Relaxed structures: CdMnZnTe3

Films of CdMnZnTe3 with (010) faces were cut to different thicknesses. Each has the bulk's composition, and bare surfaces. Indices refer to the conventional cell of the ordered crystal (Imm2). On the tetragonal axes of the simpler crystal in which Mn and Zn aren't told apart, (010) is of the type {100}. The in-plane lattice was held at the bulk's, and all atoms relaxed.

CdMnZnTe3 (Imm2), spin-polarized, relaxed in PBEsol (GPAW):
{"group": "Imm2", "cell": {"a": 4.412, "b": 4.423, "c": 18.758}, "sites": [["Cd", "2a", 0, 0, 0.0016], ["Mn", "2a", 0, 0, 0.3295], ["Te", "2b", 0, 0.5, 0.0918], ["Te", "2b", 0, 0.5, 0.4103], ["Te", "2b", 0, 0.5, 0.7475], ["Zn", "2a", 0, 0, 0.6693]]}

The (010) surface of CdMnZnTe3 (Imm2), 4.4 Å film, spin-polarized, relaxed in PBEsol (GPAW):
12
Lattice="18.7583 0 0 0 4.4122 0 0 0 15.2118" pbc="T T F"
Te 4.389 0 5.906
Te 10.995 0 6.294
Te 16.667 0 6.629
Mn 3.536 2.206 7.117
Cd 9.667 2.206 7.226
Zn 6.332 0 7.555
Zn 15.711 2.206 7.657
Cd 0.288 0 7.985
Mn 12.915 0 8.094
Te 7.288 2.206 8.583
Te 1.615 2.206 8.918
Te 13.768 2.206 9.306

The (010) surface of CdMnZnTe3 (Imm2), 6.6 Å film, spin-polarized, relaxed in PBEsol (GPAW):
18
Lattice="18.7583 0 0 0 4.4122 0 0 0 17.4235" pbc="T T F"
Te 11.1 0 6.312
Te 16.997 0 6.275
Te 4.736 0 6.38
Mn 3.432 2.206 7.007
Cd 9.655 2.206 7.011
Zn 15.837 2.206 7.004
Zn 5.953 0 8.712
Mn 12.292 0 8.712
Cd 18.378 0 8.712
Te 1.393 2.206 8.712
Te 7.48 2.206 8.712
Te 13.883 2.206 8.712
Mn 3.432 2.206 10.416
Cd 9.655 2.206 10.413
Zn 15.837 2.206 10.42
Te 4.736 0 11.043
Te 11.1 0 11.111
Te 16.997 0 11.148

The (010) surface of CdMnZnTe3 (Imm2), 8.8 Å film, spin-polarized, relaxed in PBEsol (GPAW):
24
Lattice="18.7583 0 0 0 4.4122 0 0 0 19.6353" pbc="T T F"
Te 4.701 0 6.263
Te 11.277 0 6.336
Te 16.792 0 6.277
Cd 9.892 2.206 7.17
Zn 15.753 2.206 7.183
Mn 3.62 2.206 7.251
Zn 6.134 0 8.424
Cd 18.428 0 8.514
Mn 12.393 0 8.738
Te 1.4 2.206 8.728
Te 7.598 2.206 8.679
Te 13.942 2.206 9.031
Te 4.563 0 10.604
Te 10.779 0 10.908
Mn 3.013 2.206 10.897
Te 16.977 0 10.956
Cd 9.049 2.206 11.122
Zn 15.513 2.206 11.211
Mn 12.999 0 12.384
Cd 0.513 0 12.466
Zn 6.374 0 12.452
Te 1.898 2.206 13.299
Te 7.413 2.206 13.359
Te 14.08 2.206 13.372
